TaInSeS (Pmc21)

TaInSeS was modelled from NbInS2 (P-6m2) by replacing Nb by Ta, then making a 2 + 2 superlattice of S and Se (11-20) planes (on the ordered crystal's own axes).

How was it computed?
The geometry is from PBEsol (VASP, 450 eV cutoff) under symmetry constraints. Values from the machine-learned potential MACE-MPA-0 follow a separate relaxation.

Computing times, on virtual CPUs of a shared server
Method | k-points | One run
PBEsol (VASP) | 5×5×4 | 5.1 min on 2 CPUs
MACE-MPA-0 | n/a | under 1 s on 1 CPU
One run is the wall time to compute the 16-atom cell from scratch, at fixed geometry with those k-points, plus any analysis of its bands, orbitals and charges, which differs between methods.

The density of states is a broadened average over interpolated bands, and can be 20% or more from the value at the Fermi level itself. The formation energy's elemental references include the S8 molecule.

Where are the atoms?
{"space_group": "Pmc21 (No. 26)", "abc_angstrom": [9.013, 6.675, 5.773], "angles": [90, 90, 90], "sites": [["Se", "4c", 0.3166, 0.1277, 0.1644], ["S", "4c", 0.3257, 0.6228, 0.1643], ["Ta", "2b", 0.5, 0.1325, 0.8249], ["Ta", "2b", 0.5, 0.3828, 0.3369], ["In", "2a", 0, 0.1227, 0.1755], ["In", "2a", 0, 0.6246, 0.1719]]}

What is known of its stability?
At 0 K, MACE-MPA-0 finds no imaginary vibration in a supercell of 64 atoms.

What does the calculation predict?
Property | Method and value
Formation energy (eV/atom) | PBEsol gives −0.796, MACE-MPA-0 gives −0.773
Volume per atom (Å³) | PBEsol gives 21.71, MACE-MPA-0 gives 23.08
Bulk modulus (GPa) | MACE-MPA-0 gives 47
Density of states within 0.4 eV of E_F (states/eV per atom) | PBEsol gives 0.36

It has no band gap in PBEsol.